Relaxed structures: Hf8Al4CN3

One point defect at a time was put into Hf8Al4CN3: N vacancy (site 1 of 2); Hf vacancy (site 4 of 4). The perfect cell has 48 atoms. Its lattice was held, and the atoms relaxed.

Hf8Al4CN3 (P-3m1), relaxed in r2SCAN (VASP):
{"group": "P-3m1", "cell": {"a": 3.198, "c": 28.486}, "sites": [["Al", "2d", "1/3", "2/3", 0.3734], ["Al", "2d", "1/3", "2/3", 0.8756], ["C", "1b", 0, 0, 0.5], ["Hf", "2d", "1/3", "2/3", 0.0445], ["Hf", "2d", "1/3", "2/3", 0.2044], ["Hf", "2d", "1/3", "2/3", 0.5445], ["Hf", "2d", "1/3", "2/3", 0.707], ["N", "1a", 0, 0, 0], ["N", "2c", 0, 0, 0.2491]]}

A neutral N vacancy (site 1 of 2) in Hf8Al4CN3 (P-3m1), 48-atom cell, relaxed in r2SCAN (VASP):
{"group": "P-31m", "cell": {"a": 5.539, "c": 28.486}, "sites": [["Al", "6k", 0, 0.3338, 0.3735], ["Al", "6k", 0, 0.3366, 0.8752], ["C", "1b", 0, 0, 0.5], ["C", "2d", "1/3", "2/3", 0.5], ["Hf", "6k", 0, 0.3331, 0.7066], ["Hf", "6k", 0, 0.3332, 0.5445], ["Hf", "6k", 0, 0.3334, 0.2048], ["Hf", "6k", 0, 0.3451, 0.0443], ["N", "2c", "1/3", "2/3", 0], ["N", "2e", 0, 0, 0.2491], ["N", "4h", "1/3", "2/3", 0.2493]]}

A neutral N vacancy (site 1 of 2) in Hf8Al4CN3 (P-3m1), 48-atom cell, relaxed in PBEsol (VASP):
{"group": "P-31m", "cell": {"a": 5.515, "c": 28.404}, "sites": [["Al", "6k", 0, 0.3337, 0.3735], ["Al", "6k", 0, 0.3359, 0.8753], ["C", "1b", 0, 0, 0.5], ["C", "2d", "1/3", "2/3", 0.5], ["Hf", "6k", 0, 0.3332, 0.7071], ["Hf", "6k", 0, 0.3332, 0.5444], ["Hf", "6k", 0, 0.3333, 0.2049], ["Hf", "6k", 0, 0.3444, 0.0441], ["N", "2c", "1/3", "2/3", 0], ["N", "2e", 0, 0, 0.249], ["N", "4h", "1/3", "2/3", 0.2491]]}

A neutral Hf vacancy (site 4 of 4) in Hf8Al4CN3 (P-3m1), 48-atom cell, relaxed in r2SCAN (VASP):
{"group": "P31m", "cell": {"a": 5.539, "c": 28.486}, "sites": [["Al", "1a", 0, 0, 0.3738], ["Al", "1a", 0, 0, 0.8755], ["Al", "2b", "1/3", "2/3", 0.3721], ["Al", "2b", "1/3", "2/3", 0.8755], ["Al", "3c", 0, 0.3336, 0.6267], ["Al", "3c", 0, 0.3343, 0.1251], ["C", "3c", 0, 0.6668, 0.4999], ["Hf", "1a", 0, 0, 0.0445], ["Hf", "1a", 0, 0, 0.5445], ["Hf", "1a", 0, 0, 0.707], ["Hf", "2b", "1/3", "2/3", 0.0435], ["Hf", "2b", "1/3", "2/3", 0.2066], ["Hf", "2b", "1/3", "2/3", 0.5445], ["Hf", "2b", "1/3", "2/3", 0.707], ["Hf", "3c", 0, 0.3195, 0.2917], ["Hf", "3c", 0, 0.3329, 0.9552], ["Hf", "3c", 0, 0.3334, 0.7958], ["Hf", "3c", 0, 0.3337, 0.4557], ["N", "3c", 0, 0.6473, 0.2495], ["N", "3c", 0, 0.6667, 0.751], ["N", "3c", 0, 0.6667, 0]]}

A neutral Hf vacancy (site 4 of 4) in Hf8Al4CN3 (P-3m1), 48-atom cell, relaxed in PBEsol (VASP):
{"group": "P31m", "cell": {"a": 5.515, "c": 28.404}, "sites": [["Al", "1a", 0, 0, 0.3736], ["Al", "1a", 0, 0, 0.8756], ["Al", "2b", "1/3", "2/3", 0.372], ["Al", "2b", "1/3", "2/3", 0.8756], ["Al", "3c", 0, 0.3293, 0.1255], ["Al", "3c", 0, 0.3337, 0.6267], ["C", "3c", 0, 0.6668, 0.4999], ["Hf", "1a", 0, 0, 0.0441], ["Hf", "1a", 0, 0, 0.5443], ["Hf", "1a", 0, 0, 0.7074], ["Hf", "2b", "1/3", "2/3", 0.0435], ["Hf", "2b", "1/3", "2/3", 0.2069], ["Hf", "2b", "1/3", "2/3", 0.5444], ["Hf", "2b", "1/3", "2/3", 0.7074], ["Hf", "3c", 0, 0.3195, 0.2911], ["Hf", "3c", 0, 0.333, 0.9556], ["Hf", "3c", 0, 0.3334, 0.7955], ["Hf", "3c", 0, 0.3336, 0.4558], ["N", "3c", 0, 0.6504, 0.2493], ["N", "3c", 0, 0.6664, 0.9999], ["N", "3c", 0, 0.6667, 0.7511]]}
